Relaxed structures from a DFT study of interstitial Cl in Cu2O (Pn-3m)

They can include metastable forms and reference structures, such as a clean host or a free molecule. Learned potentials proposed many of the starting structures, and made any amorphous part.

A periodic cell (ClCu36O18, charge -1), relaxed in r2SCAN:
55
Lattice="0 -4.2466 -8.4931 -8.4931 0 4.2466 -4.2466 8.4931 0" pbc="T T T"
Cu -0.267 -3.91 -8.162
O -3.173 1.293 -7.637
Cu -4.245 2.283 -6.484
Cu -4.282 -2.12 -6.286
Cu -2.342 0.308 -6.323
Cu -6.391 4.271 -6.345
O -5.323 3.171 -5.28
O -5.349 -1.109 -5.14
O -1.51 -0.589 -4.931
Cu -10.336 1.862 -4.587
Cu -8.151 3.824 -4.537
Cu -2.239 2.209 -4.266
Cl -10.463 4.412 -4.266
Cu -8.531 0.003 -4.201
Cu -6.315 2.057 -4.18
Cu -4.267 4.23 -4.182
Cu -2.312 -2.049 -4.125
Cu -4.288 0.016 -4.14
Cu -6.7 -1.741 -3.955
O -7.432 5.072 -3.28
O -7.453 1.07 -3.096
O -3.138 1.057 -3.129
O -7.923 -2.655 -2.753
Cu -8.646 2.168 -2.208
Cu -6.33 4.109 -2.173
Cu -8.426 6.215 -2.21
Cu -6.304 0.018 -2.089
Cu -4.219 2.092 -2.081
Cu -4.125 6.492 -2.053
Cu -2.032 0.081 -2.011
Cu -11.048 4.566 -1.858
Cu -8.969 -1.629 -1.746
O -9.829 3.247 -1.251
O -5.197 -1.148 -1.157
O -5.279 3.13 -1.013
O -5.13 7.598 -0.953
Cu -8.507 4.1 -0.293
Cu -6.145 6.283 -0.162
Cu -4.221 -0.012 -0.056
Cu -4.191 4.29 -0.057
Cu -2.182 2.151 -0.012
Cu -10.53 6.322 -0.031
Cu -6.263 2.018 0.093
Cu -8.596 0.196 0.23
O -7.059 4.858 0.581
O -3.24 1.087 1.082
O -11.685 5.354 1.076
O -7.254 0.958 1.227
Cu -8.102 5.884 1.651
Cu -6.048 -0.384 1.817
Cu -6.212 4.028 2.004
Cu -10.621 4.2 2.067
Cu -8.38 2.053 2.231
O -9.089 6.908 2.718
O -9.545 3.157 3.157

A periodic cell (ClCu36O18, charge +1), relaxed in r2SCAN:
55
Lattice="0 -4.2466 -8.4931 -8.4931 0 4.2466 -4.2466 8.4931 0" pbc="T T T"
O -3.313 1.249 -7.672
Cu -4.342 2.221 -6.488
Cu -2.349 0.271 -6.449
Cu -4.415 -2.008 -6.325
Cu -6.415 4.245 -6.328
O -5.556 -0.982 -5.263
O -1.256 -0.617 -5.268
O -9.222 3.047 -5.347
O -5.368 3.138 -5.266
Cu -10.496 2.075 -4.427
Cu -4.372 0.046 -4.288
Cu -2.239 2.126 -4.295
Cu -7.897 3.965 -4.278
Cu -4.216 4.226 -4.3
Cu -1.869 -1.981 -4.205
Cu -6.947 -1.858 -4.223
Cu -8.626 0.019 -4.219
Cu -6.344 1.997 -4.182
Cl -9.564 5.254 -3.484
O -3.178 0.973 -3.211
O -6.796 5.153 -3.219
O -8.014 -3.025 -3.082
O -7.459 0.975 -3.106
Cu -4.049 6.392 -2.256
Cu -2.065 -0.09 -2.178
Cu -8.615 2.077 -2.154
Cu -7.933 6.318 -2.158
Cu -8.883 -1.802 -2.096
Cu -6.25 -0.055 -2.127
Cu -6.008 4.03 -2.053
Cu -11.149 4.257 -2.068
Cu -4.228 1.906 -2.029
O -5.003 -1.112 -1.229
O -9.805 3.167 -1.242
O -5.194 7.329 -1.16
O -5.272 2.867 -0.859
Cu -8.634 4.125 -0.198
Cu -6.295 6.243 -0.163
Cu -10.384 6.374 -0.177
Cu -4.192 -0.025 0.027
Cu -0.288 0.038 0.033
Cu -4.3 4.16 0.027
Cu -8.556 0.184 0.126
Cu -2.3 2.163 0.064
Cu -6.403 1.945 0.249
O -7.455 5.16 0.765
O -11.545 5.362 0.839
O -3.302 1.099 1.207
O -7.444 0.938 1.381
Cu -8.374 6.231 1.935
Cu -6.497 4.227 2.01
Cu -10.617 4.256 1.98
Cu -6.196 -0.185 2.172
Cu -8.604 2.061 2.287
O -9.734 3.207 3.202

A periodic cell (ClCu36O18, charge +1, atomic moments summing to 2.1 μB), relaxed in r2SCAN:
55
Lattice="0 -4.2466 -8.4931 -8.4931 0 4.2466 -4.2466 8.4931 0" pbc="T T T"
O -3.318 1.246 -7.675
Cu -2.343 0.266 -6.459
Cu -4.339 2.225 -6.497
Cu -4.41 -2.012 -6.312
Cu -6.414 4.246 -6.317
O -5.553 -0.98 -5.262
O -1.258 -0.628 -5.273
O -9.232 3.046 -5.349
O -5.36 3.134 -5.27
Cu -10.505 2.073 -4.432
Cu -4.375 0.05 -4.283
Cu -2.239 2.115 -4.296
Cu -7.903 3.947 -4.279
Cu -4.191 4.219 -4.328
Cu -1.885 -1.99 -4.213
Cu -6.944 -1.851 -4.227
Cu -8.626 0.016 -4.218
Cu -6.338 1.999 -4.179
Cl -9.552 5.271 -3.441
O -3.173 0.964 -3.207
O -6.824 5.166 -3.199
O -8.002 -3.039 -3.077
O -7.458 0.972 -3.112
Cu -4.046 6.393 -2.262
Cu -2.065 -0.102 -2.179
Cu -8.603 2.075 -2.153
Cu -8.875 -1.821 -2.087
Cu -6.258 -0.051 -2.122
Cu -6.016 4.031 -2.058
Cu -11.136 4.242 -2.078
Cu -7.94 6.357 -2.142
Cu -4.224 1.913 -2.039
O -5.009 -1.088 -1.21
O -9.803 3.155 -1.245
O -5.195 7.324 -1.159
O -5.274 2.866 -0.87
Cu -8.644 4.123 -0.195
Cu -6.305 6.237 -0.176
Cu -10.384 6.394 -0.155
Cu -4.186 -0.006 0.042
Cu -0.298 0.054 0.023
Cu -4.297 4.15 0.025
Cu -8.554 0.171 0.119
Cu -2.299 2.186 0.075
Cu -6.403 1.934 0.235
O -7.457 5.156 0.761
O -11.547 5.357 0.83
O -3.287 1.11 1.219
O -7.449 0.937 1.375
Cu -8.393 6.227 1.925
Cu -6.499 4.218 2.003
Cu -10.61 4.259 1.973
Cu -6.202 -0.175 2.18
Cu -8.595 2.067 2.288
O -9.73 3.21 3.196

A periodic cell (ClCu36O18, atomic moments summing to 1 μB), relaxed in r2SCAN:
55
Lattice="0 -4.2466 -8.4931 -8.4931 0 4.2466 -4.2466 8.4931 0" pbc="T T T"
O -3.312 1.251 -7.681
Cu -2.349 0.273 -6.455
Cu -4.344 2.22 -6.495
Cu -4.41 -2.014 -6.315
Cu -6.405 4.239 -6.32
O -9.218 3.039 -5.361
O -5.556 -0.981 -5.266
O -1.272 -0.613 -5.261
O -5.367 3.123 -5.258
Cu -10.489 2.073 -4.432
Cu -4.374 0.042 -4.284
Cu -2.242 2.13 -4.293
Cu -7.89 3.949 -4.28
Cu -4.212 4.215 -4.294
Cu -1.882 -1.984 -4.201
Cu -6.96 -1.853 -4.225
Cu -8.636 0.02 -4.216
Cu -6.344 1.989 -4.172
Cl -9.563 5.241 -3.502
O -3.176 0.97 -3.213
O -6.802 5.153 -3.205
O -8.018 -3.019 -3.064
O -7.465 0.97 -3.099
Cu -4.043 6.399 -2.255
Cu -2.063 -0.09 -2.175
Cu -8.61 2.085 -2.154
Cu -7.932 6.337 -2.154
Cu -8.898 -1.801 -2.086
Cu -6.253 -0.055 -2.123
Cu -6.01 4.022 -2.051
Cu -11.157 4.251 -2.063
Cu -4.228 1.906 -2.035
O -5 -1.098 -1.221
O -9.805 3.165 -1.242
O -5.182 7.34 -1.156
O -5.271 2.86 -0.858
Cu -8.635 4.127 -0.205
Cu -6.283 6.246 -0.164
Cu -10.38 6.382 -0.176
Cu -4.185 -0.015 0.038
Cu -0.285 0.051 0.04
Cu -4.298 4.158 0.022
Cu -8.562 0.183 0.126
Cu -2.307 2.177 0.063
Cu -6.398 1.924 0.243
O -7.447 5.154 0.754
O -11.549 5.372 0.831
O -3.288 1.103 1.218
O -7.447 0.933 1.382
Cu -8.381 6.225 1.915
Cu -6.487 4.225 1.998
Cu -10.619 4.264 1.968
Cu -6.193 -0.186 2.169
Cu -8.607 2.061 2.288
O -9.741 3.213 3.191

A periodic cell (ClCu36O18, charge +1), relaxed in r2SCAN:
55
Lattice="0 -4.2466 -8.4931 -8.4931 0 4.2466 -4.2466 8.4931 0" pbc="T T T"
Cu -0.539 -3.923 -8.249
O -3.008 1.092 -7.554
Cu -4.086 2.105 -6.405
Cu -6.173 -0.335 -6.287
Cu -2.148 0.122 -6.27
Cu -6.334 4.269 -6.312
Cu -4.184 -2.273 -6.219
O -8.951 2.905 -5.561
O -5.16 3.2 -5.35
O -5.234 -1.307 -5.043
O -1.252 -0.77 -4.94
Cu -10.102 1.818 -4.428
Cu -8.191 4.072 -4.37
Cu -8.411 -0.06 -4.328
Cu -6.212 2.097 -4.292
Cu -4.241 0.025 -4.241
Cu -4.207 4.305 -4.182
Cu -2.279 -2.003 -4.032
Cu -6.55 -1.987 -3.936
O -7.351 1.057 -3.256
O -3.188 1.242 -3.332
O -7.578 5.279 -3.132
O -7.816 -2.883 -2.913
Cu -8.475 2.187 -2.313
Cu -4.229 2.253 -2.213
Cu -6.398 0.028 -2.064
Cu -2.386 0.119 -2.128
Cu -6.4 4.287 -2.115
Cu -8.663 6.316 -2.061
Cu -10.847 4.531 -1.98
Cu -4.62 6.449 -2.011
Cu -8.743 -1.835 -1.78
O -9.616 3.287 -1.348
O -5.27 3.246 -1.084
O -5.403 -1.075 -0.966
O -5.711 7.594 -0.939
Cu -10.622 2.263 -0.191
Cu -8.406 4 -0.165
Cu -2.191 2.19 -0.062
Cu -6.441 6.181 -0.064
Cu -4.243 0.019 -0.026
Cu -6.227 2.096 -0.022
Cu -4.156 4.283 -0.035
Cu -10.776 6.42 0.118
Cu -8.418 0.142 0.198
O -7.133 4.785 0.907
O -3.147 1.061 1.053
O -7.138 1.035 1.16
O -11.843 5.436 1.271
Cu -5.827 -0.157 1.903
Cu -8.052 5.932 1.981
Cu -8.333 2.105 2.11
Cu -10.665 4.268 2.121
O -9.533 3.141 3.085
Cl -11.435 7.892 3.714

A periodic cell (ClCu36O18, atomic moments summing to 1 μB), relaxed in r2SCAN:
55
Lattice="0 -4.2466 -8.4931 -8.4931 0 4.2466 -4.2466 8.4931 0" pbc="T T T"
O -2.702 1.053 -7.565
Cu -3.957 2.076 -6.723
Cu -6.348 4.203 -6.737
Cu -1.937 -0.141 -6.395
Cu -6.376 0.039 -6.352
Cu -4.194 -1.97 -6.169
O -5.272 3.005 -5.924
O -9.337 3.413 -5.429
O -1.145 -1.419 -5.341
O -5.232 -0.82 -5.18
Cu -4.07 4.19 -4.886
Cu -6.441 1.997 -4.766
Cu -8.482 -0.024 -4.369
Cu -10.306 2.239 -4.398
Cu -6.289 -1.992 -4.239
Cu -2.268 -2.174 -4.073
Cu -2.146 2.066 -4.146
Cu -8.483 4.395 -4.119
Cu -4.125 0.079 -4.006
O -7.348 -3.216 -3.385
O -7.465 1.135 -3.387
Cl -5.375 3.303 -3.209
O -3.129 1.14 -2.871
O -7.508 5.324 -2.855
Cu -8.519 -2.315 -2.271
Cu -10.587 4.19 -2.251
Cu -4.116 6.237 -2.331
Cu -6.466 0.115 -2.23
Cu -8.523 2.102 -2.213
Cu -2.03 -0.115 -2.087
Cu -4.337 -1.953 -2.028
Cu -4.151 2.139 -1.563
Cu -6.567 4.264 -1.557
O -5.174 7.213 -1.165
O -5.411 -0.824 -1.054
O -9.634 3.075 -1.096
O -5.374 3.226 -0.45
Cu -8.644 -0.248 -0.082
Cu -10.608 6.415 -0.116
Cu -2.145 2.209 0.033
Cu -8.587 4.151 -0.008
Cu -6.32 6.283 -0.046
Cu -4.353 0.167 0.086
Cu -4.024 4.243 0.205
Cu -6.518 2.07 0.33
O -11.622 5.181 0.758
O -7.658 0.83 1.034
O -7.469 5.249 0.989
O -3.257 1.218 1.144
Cu -10.588 4.215 1.947
Cu -8.42 6.452 2.015
Cu -6.407 -0.043 2.062
Cu -8.631 1.983 2.08
O -9.584 3.175 3.102
Cu -12.622 8.397 4.054

A periodic cell (ClCu36O18, atomic moments summing to 1 μB), relaxed in r2SCAN:
55
Lattice="0 -4.2466 -8.4931 -8.4931 0 4.2466 -4.2466 8.4931 0" pbc="T T T"
O -3.067 0.825 -7.535
Cu -6.303 4.094 -6.566
Cu -2.199 -0.531 -6.532
Cu -4.089 1.979 -6.535
Cu -4.168 -2.262 -6.38
Cu -6.168 -0.102 -6.278
O -5.067 3.174 -5.534
O -1.2 -1.644 -5.317
O -5.034 -1.102 -5.229
O -9.456 3.145 -5.242
Cu -6.181 2.204 -4.447
Cu -6.313 -2.069 -4.333
Cu -8.384 0.075 -4.303
Cu -10.535 1.987 -4.282
Cu -4.105 4.176 -4.309
Cu -4.129 0.135 -4.198
Cu -8.542 4.356 -4.188
Cu -2.216 -2.478 -4.111
O -7.527 -3.192 -3.538
O -7.421 1.387 -3.395
O -3.093 1.295 -3.201
O -7.584 5.292 -2.889
Cu -6.441 0.203 -2.357
Cu -8.487 2.681 -2.402
Cu -8.62 -2.418 -2.296
Cu -10.714 4.511 -2.28
Cu -2.208 0.032 -2.177
Cu -4.446 -1.984 -2.062
Cu -4.311 2.104 -2.084
Cu -4.339 6.182 -2.114
Cu -6.468 4.212 -1.879
O -5.492 7.291 -1.193
O -5.658 -0.948 -1.139
Cl -9.182 1.012 -1.143
O -9.592 3.692 -1.133
O -5.45 3 -0.932
Cu -0.136 -0.11 -0.202
Cu -4.45 -0.039 -0.083
Cu -2.111 2.006 -0.036
Cu -4.274 4.078 -0.005
Cu -6.386 6.263 0.033
Cu -10.749 6.356 -0.007
Cu -10.582 2.561 0.059
Cu -8.487 4.457 0.085
Cu -6.426 1.91 0.212
Cu -8.582 -0.657 0.253
O -3.238 0.878 0.949
O -11.627 5.199 1.146
O -7.526 0.748 1.16
O -7.293 5.213 1.241
Cu -6.358 -0.158 2.205
Cu -8.479 1.954 2.175
Cu -10.472 4.173 2.16
Cu -8.373 6.327 2.224
O -9.438 3.105 3.253

A periodic cell (ClCu36O18, charge -1), relaxed in r2SCAN:
55
Lattice="0 -4.2466 -8.4931 -8.4931 0 4.2466 -4.2466 8.4931 0" pbc="T T T"
O -3.27 1.038 -7.478
Cu -2.189 0.03 -6.38
Cu -4.324 2.11 -6.387
Cu -4.614 -2.038 -6.231
Cu -6.324 4.303 -6.139
O -5.751 -0.835 -5.388
O -1.104 -1.013 -5.3
O -5.23 3.163 -5.165
O -9.626 3.359 -5.114
Cu -4.466 -0.039 -4.35
Cu -2.047 -2.12 -4.179
Cu -6.59 -2.017 -4.231
Cu -2.113 1.993 -4.182
Cu -6.407 2.148 -4.132
Cu -10.67 2.21 -4.134
Cu -12.692 4.242 -4.126
Cu -4.193 4.259 -4.124
Cu -8.684 -0.275 -3.999
Cu -8.509 4.346 -4.05
O -3.173 0.76 -3.32
O -7.555 1.011 -3.211
O -7.305 5.328 -3.073
O -7.381 -3.198 -3.033
Cu -2.07 -0.141 -2.156
Cu -4.175 1.847 -2.242
Cu -6.448 -0.007 -2.12
Cu -8.56 2.052 -2.06
Cu -6.171 4.139 -2.138
Cu -8.48 6.359 -2.066
Cu -8.487 -2.126 -2.02
Cu -10.556 4.241 -1.974
Cu -4.169 6.348 -2.041
O -5.185 2.871 -1.143
O -5.331 -1.041 -1.048
O -5.208 7.461 -1.016
O -9.557 3.119 -0.918
Cu -8.106 4.177 -0.42
O -6.508 5.09 -0.157
Cu -4.172 4.048 -0.079
Cu -8.52 0.02 0.046
Cu -6.377 2.015 -0.005
Cu -10.652 6.379 0.021
Cu -4.316 -0.081 0.186
Cu -2.385 1.868 0.336
Cu -6.397 6.89 0.476
O -7.519 1.116 1.146
O -11.584 5.268 1.178
O -3.474 0.966 1.488
Cu -6.142 4.307 1.503
Cl -8.62 4.881 1.955
Cu -6.473 0.136 2.314
Cu -10.857 3.909 2.291
Cu -8.116 6.978 2.277
Cu -8.704 1.887 2.35
O -9.82 2.831 3.486

A periodic cell (ClCu36O18, charge -1), relaxed in r2SCAN:
55
Lattice="0 -4.2466 -8.4931 -8.4931 0 4.2466 -4.2466 8.4931 0" pbc="T T T"
O -3.386 1.024 -7.479
Cu -4.326 -2.172 -6.471
Cu -2.247 -0.016 -6.491
Cu -4.325 2.149 -6.355
Cu -6.351 4.261 -6.385
Cu -6.542 0.197 -6.249
O -5.497 -1.152 -5.456
O -1.035 -0.997 -5.523
O -5.29 3.257 -5.231
O -9.668 3.312 -5.041
Cu -4.301 -0.169 -4.467
Cu -1.892 -2.143 -4.355
Cu -4.117 4.443 -4.399
Cu -6.419 -2.225 -4.285
Cu -8.477 -0.081 -4.3
Cu -2.094 2.021 -4.329
Cu -6.395 2.124 -4.255
Cu -10.782 2.149 -4.161
Cu -8.37 4.266 -4.153
O -3.181 0.849 -3.443
O -7.075 5.21 -3.258
O -7.381 -3.322 -3.167
O -7.535 1.062 -3.233
Cu -6.469 -0.131 -2.283
Cu -2.088 -0.122 -2.338
Cu -4.695 1.446 -2.33
Cu -8.249 6.321 -2.337
Cu -4.122 6.506 -2.274
Cu -8.466 -2.155 -2.243
Cu -8.472 2.121 -2.044
Cu -10.562 4.187 -2.033
Cu -6.667 4.28 -1.72
Cl -3.888 3.324 -1.588
O -5.169 -1.11 -1.375
O -5.295 7.406 -1.159
O -9.472 3.205 -0.926
Cu -6.306 1.609 -0.5
Cu -4.239 -0.01 -0.185
Cu -10.431 6.409 -0.207
Cu -8.483 -0.01 -0.114
O -6.484 3.469 -0.086
Cu -1.982 1.988 -0.011
Cu -6.407 6.521 0.03
Cu -4.259 8.455 -0.039
Cu -8.492 4.369 0.19
Cu -4.876 4.329 0.361
O -11.49 5.479 0.931
O -7.397 0.945 1.011
O -3.215 1.009 0.996
O -7.545 5.654 1.208
Cu -10.313 4.403 2.001
Cu -8.437 2.029 2.057
Cu -6.422 0.003 2.224
Cu -8.617 6.566 2.334
O -9.471 3.098 3.117

A periodic cell (ClCu80O40, charge -1), relaxed in r2SCAN:
121
Lattice="4.2466 8.4931 8.4931 8.4931 -4.2466 8.4931 4.2466 8.4931 -8.4931" pbc="T T T"
Cu 6.005 8.799 -6.121
Cu 6.334 6.431 -4.384
Cu 4.26 8.436 -4.237
Cu 6.386 10.611 -4.247
O 5.349 5.348 -3.257
O 5.306 9.553 -3.171
Cu 6.36 4.255 -2.167
Cu 8.541 6.288 -2.163
Cu 6.39 8.464 -2.16
Cu 8.511 10.53 -2.182
Cu 2.133 4.143 -2.061
Cu 4.327 6.318 -2.067
Cu 6.489 12.73 -2.088
O 7.456 7.365 -1.137
O 7.543 11.63 -1.063
O 3.079 3.108 -0.881
Cu 8.475 8.493 -0.098
Cu 8.592 12.794 -0.088
Cu 4.176 4.244 0.047
Cu 8.44 4.226 -0.025
Cu 6.369 6.353 -0.048
Cu 10.585 6.383 -0.046
Cu 6.418 10.645 0.014
Cu 4.284 8.51 0.065
Cu 1.751 2.478 0.326
Cu 12.476 4.555 0.272
O 9.441 9.684 0.918
O 9.66 13.954 0.857
O 9.537 5.275 1.009
O 5.267 5.352 1.035
O 5.323 9.629 1.092
O 13.287 5.782 1.504
Cu 4.194 2.05 2.031
Cu 8.454 2.051 1.988
Cu 10.588 12.882 2.028
Cu 8.576 14.944 1.986
Cu 6.275 4.202 2.053
Cu 10.588 4.155 2.061
Cu 4.258 6.417 2.147
Cu 8.486 6.351 2.051
Cu 6.379 8.514 2.11
Cu 8.397 10.673 2.081
Cu 6.387 12.74 2.127
Cu 10.414 8.791 2.195
Cu 12.325 6.913 2.493
O 3.033 -0.985 2.951
O 7.279 3.019 3.035
O 11.711 3.131 3.134
O 3.181 3.165 3.131
O 7.459 7.421 3.123
O 11.51 11.821 3.22
O 7.37 11.658 3.251
O 11.28 7.947 3.588
Cu 8.553 3.924 3.995
Cu 4.133 -0.052 4.089
Cu 6.251 1.977 4.143
Cu 8.504 -0.072 4.237
Cu 10.706 1.986 4.171
Cu 4.258 4.205 4.2
Cu 6.387 6.321 4.168
Cu 10.613 6.349 4.238
Cu 8.458 8.553 4.216
Cu 10.472 10.747 4.31
Cu 8.474 12.745 4.258
Cu 12.696 12.779 4.254
Cu 4.348 8.511 4.353
Cu 6.38 10.558 4.362
Cu 12.676 8.764 4.462
O 9.938 4.753 4.884
O 5.231 0.901 5.229
O 9.656 0.928 5.262
O 5.333 5.253 5.258
O 13.885 13.699 5.319
O 9.482 9.602 5.365
O 13.967 9.651 5.419
O 5.436 9.454 5.492
Cu 8.861 5.766 5.952
Cu 6.664 8.107 6.062
Cu 6.348 -0.083 6.311
Cu 8.598 1.999 6.316
Cu 10.826 3.951 6.287
Cu 6.439 4.15 6.257
Cu 4.397 6.409 6.385
Cu 12.78 6.38 6.397
Cu 10.629 8.561 6.401
Cu 12.808 10.66 6.447
Cu 15.006 12.726 6.418
Cu 8.568 -2.163 6.471
Cu 8.413 10.619 6.48
O 7.913 6.915 6.929
O 7.539 3.101 7.325
O 7.45 -1.026 7.436
O 11.717 7.452 7.431
O 11.605 11.655 7.429
O 16.141 11.762 7.501
O 11.778 3.067 7.585
Cu 6.697 6.064 8.112
Cu 8.808 8.113 8.173
Cu 6.381 2.148 8.384
Cu 8.571 4.178 8.437
Cu 10.542 10.534 8.447
Cu 10.683 6.355 8.515
Cu 12.822 8.51 8.454
Cl 6.469 8.599 8.455
Cu 15.022 10.678 8.488
Cu 8.41 0.095 8.566
Cu 10.594 2.122 8.633
O 9.439 9.428 9.42
O 9.569 5.285 9.542
O 13.914 9.578 9.483
O 9.437 1.167 9.694
Cu 8.412 6.408 10.468
Cu 10.527 8.463 10.544
Cu 12.706 6.416 10.627
Cu 10.567 0.073 10.683
Cu 8.376 2.271 10.699
Cu 10.642 4.298 10.66
O 11.756 3.284 11.719
O 11.601 7.461 11.664
Cu 10.625 6.331 12.739
Cu 10.738 2.205 12.802

A periodic cell (ClCu80O40, atomic moments summing to 1 μB), relaxed in r2SCAN:
121
Lattice="4.2466 8.4931 8.4931 8.4931 -4.2466 8.4931 4.2466 8.4931 -8.4931" pbc="T T T"
Cu 6.368 6.275 -4.833
Cu 4.286 8.562 -4.082
Cu 6.251 10.561 -4.087
O 5.339 5.377 -3.461
Cl 7.365 7.591 -3.184
O 5.246 9.584 -2.868
Cu 6.339 4.369 -2.279
Cu 4.303 6.328 -2.252
Cu 8.596 10.532 -2.313
Cu 6.418 12.64 -2.036
Cu 8.538 6.384 -1.52
Cu 6.212 8.586 -1.512
O 3.1 3.107 -1.177
O 7.381 3.434 -1.069
O 7.505 11.452 -1.121
O 7.359 7.467 -0.412
Cu 6.359 2.256 -0.092
Cu 4.128 4.126 -0.058
Cu 8.536 12.604 -0.117
Cu 1.997 2.165 -0.05
Cu 12.698 4.289 -0.008
Cu 8.485 4.359 0.097
Cu 10.569 6.453 0.12
Cu 4.293 8.447 0.131
Cu 6.421 10.559 0.094
Cu 6.242 6.296 0.389
Cu 8.569 8.54 0.394
O 5.359 1.071 0.893
O 9.557 13.725 0.919
O 0.901 1.196 1.066
O 9.765 9.717 1.119
O 5.091 5.1 1.155
O 9.613 5.305 1.224
O 5.297 9.587 1.209
Cu 2.116 0.021 1.768
Cu 4.194 1.999 2.008
Cu 10.726 12.785 2.018
Cu 8.594 14.872 2.021
Cu 8.598 2.178 2.087
Cu 6.329 4.153 2.127
Cu 8.565 10.675 2.129
Cu 6.397 12.717 2.094
Cu 2.083 4.13 2.169
Cu 10.749 4.261 2.218
Cu 10.75 8.637 2.228
Cu 4.156 6.228 2.266
Cu 8.54 6.354 2.294
Cu 12.691 6.464 2.253
Cu 6.336 8.52 2.302
O 7.555 3.25 3.147
O 3.077 2.932 3.165
O 11.907 3.222 3.197
O 7.381 11.61 3.172
O 11.872 11.87 3.163
O 7.429 7.423 3.309
O 11.705 7.552 3.355
Cu 4.426 -0.015 3.649
Cu 6.483 2.118 4.115
Cu 8.462 12.737 4.144
Cu 8.448 -0.006 4.193
Cu 10.769 2.145 4.181
Cu 4.158 4.043 4.176
Cu 8.522 8.556 4.242
Cu 10.747 10.799 4.164
Cu 8.615 4.263 4.257
Cu 6.33 6.315 4.271
Cu 6.305 10.613 4.284
Cu 10.674 6.404 4.353
Cu 4.254 8.489 4.388
Cu 12.781 8.578 4.439
Cu 12.822 12.866 4.406
O 5.357 1.002 5.015
O 9.616 1.066 5.14
O 9.63 9.706 5.146
O 5.229 5.161 5.182
O 9.689 5.239 5.383
O 5.235 9.643 5.427
O 13.816 9.594 5.57
O 13.76 13.92 5.608
Cu 6.366 0.057 6.248
Cu 8.569 2.113 6.227
Cu 6.374 4.195 6.25
Cu 8.486 10.637 6.244
Cu 10.607 -0.007 6.254
Cu 4.277 6.265 6.306
Cu 8.555 6.318 6.341
Cu 10.595 8.665 6.311
Cu 10.757 4.146 6.424
Cu 6.342 8.519 6.37
Cu 8.385 -2.032 6.465
Cu 12.671 6.519 6.506
Cu 12.732 10.784 6.478
Cu 14.893 12.764 6.468
O 7.525 3.2 7.28
O 7.442 7.396 7.318
O 16.033 11.639 7.378
O 7.309 -0.935 7.496
O 11.839 3.078 7.481
O 11.588 7.644 7.471
Cu 6.366 6.295 8.335
Cu 8.541 8.486 8.326
Cu 6.491 2.189 8.403
Cu 8.671 4.132 8.366
Cu 8.468 0.062 8.534
Cu 10.716 2.043 8.515
Cu 10.726 6.367 8.462
Cu 12.73 8.622 8.512
Cu 14.992 10.606 8.473
O 9.838 5.08 9.425
O 13.897 9.592 9.536
O 9.609 1.041 9.603
Cu 8.642 6.222 10.206
Cu 10.613 8.477 10.508
Cu 8.625 2.185 10.663
Cu 10.77 4.125 10.677
Cu 12.671 6.374 10.72
O 7.527 7.365 11.038
O 11.539 7.416 11.719
O 11.718 3.111 11.866
Cu 10.607 2.107 12.927
Cu 10.565 6.397 12.924

A periodic cell (ClCu36O18, charge -1), relaxed in r2SCAN:
55
Lattice="0 -4.2466 -8.4931 -8.4931 0 4.2466 -4.2466 8.4931 0" pbc="T T T"
O -3.299 1.258 -7.697
Cu -2.319 0.27 -6.494
Cu -4.351 2.179 -6.484
Cu -4.412 -2.042 -6.256
Cu -6.373 4.238 -6.253
O -1.236 -0.608 -5.303
O -9.223 3.128 -5.315
O -5.607 -1.042 -5.247
O -5.367 3.05 -5.223
Cu -10.48 2.135 -4.405
Cu -4.421 -0.021 -4.254
Cu -2.224 2.102 -4.269
Cu -4.192 4.162 -4.294
Cu -1.863 -1.968 -4.235
Cu -7.007 -1.948 -4.23
Cu -8.642 0.005 -4.207
Cu -7.893 4.021 -4.239
Cu -6.384 1.958 -4.131
O -3.201 0.943 -3.232
O -6.77 5.222 -3.178
Cl -9.545 5.327 -3.242
O -7.48 0.921 -3.054
O -8.04 -3.123 -3.019
Cu -4.024 6.42 -2.307
Cu -2.034 -0.063 -2.201
Cu -8.877 -1.831 -2.105
Cu -6.23 -0.029 -2.055
Cu -4.231 1.921 -2.067
Cu -8.563 2.075 -2.093
Cu -5.991 4.051 -2.069
Cu -7.867 6.452 -2.102
Cu -11.152 4.12 -2.042
O -9.736 3.149 -1.156
O -5.163 7.338 -1.197
O -4.925 -0.981 -1.124
O -5.261 2.877 -0.876
Cu -8.596 4.168 -0.131
Cu -6.235 6.258 -0.146
Cu -10.318 6.461 -0.131
Cu -0.283 0.018 0.026
Cu -4.284 4.175 -0.003
Cu -4.106 0.092 0.123
Cu -8.539 0.185 0.105
Cu -2.281 2.252 0.069
Cu -6.403 1.958 0.225
O -7.423 5.228 0.818
O -11.545 5.405 0.752
O -3.187 1.189 1.29
O -7.447 0.962 1.366
Cu -10.618 4.312 1.908
Cu -6.502 4.229 2.041
Cu -8.38 6.303 1.966
Cu -6.182 -0.103 2.205
Cu -8.618 2.083 2.272
O -9.759 3.267 3.141
